Crystal record: Ag4CuAl5 (P-6m2)

The starting structure is that of AgAl (P-6m2), with 1/5 of the Ag replaced by Cu in one ordered arrangement.

Structure relaxed by PBEsol in the program GPAW. Relaxed separately: the machine-learned potential PET-OMat-S.

Computing times, on virtual CPUs of a shared server
Method | k-points | One run
PBEsol (GPAW) | 12×12×2 | 77 s on 6 CPUs
PET-OMat-S | n/a | under 1 s on 1 CPU
One run is the wall time to compute the 10-atom cell from scratch, at fixed geometry with those k-points, plus any analysis of its bands, orbitals and charges, which differs between methods.

The density of states is a broadened average over interpolated bands, and can be 20% or more from the value at the Fermi level itself.

The crystal is hexagonal (P-6m2). Its primitive cell in JSON:
{"lattice_angstrom": [[2.9015, 0.0, 0.0], [-1.4508, 2.5128, 0.0], [0.0, 0.0, 21.522]], "species": ["Al", "Al", "Al", "Al", "Al", "Cu", "Ag", "Ag", "Ag", "Ag"], "fractional": [[0.0, 0.0, 0.705], [0.0, 0.0, 0.9104], [0.0, 0.0, 0.0896], [0.0, 0.0, 0.295], [0.0, 0.0, 0.5], [0.6667, 0.3333, 0.0], [0.6667, 0.3333, 0.6024], [0.6667, 0.3333, 0.8077], [0.6667, 0.3333, 0.1923], [0.6667, 0.3333, 0.3976]]}

Method | Formation energy (eV/atom) | Bulk modulus (GPa) | Density of states within 0.4 eV of E_F (states/eV per atom)
PBEsol | −0.087 | n/a | 0.27
PET-OMat-S | −0.067 | 95 | n/a

At 0 K, PET-OMat-S finds no imaginary vibration in a supercell of 40 atoms.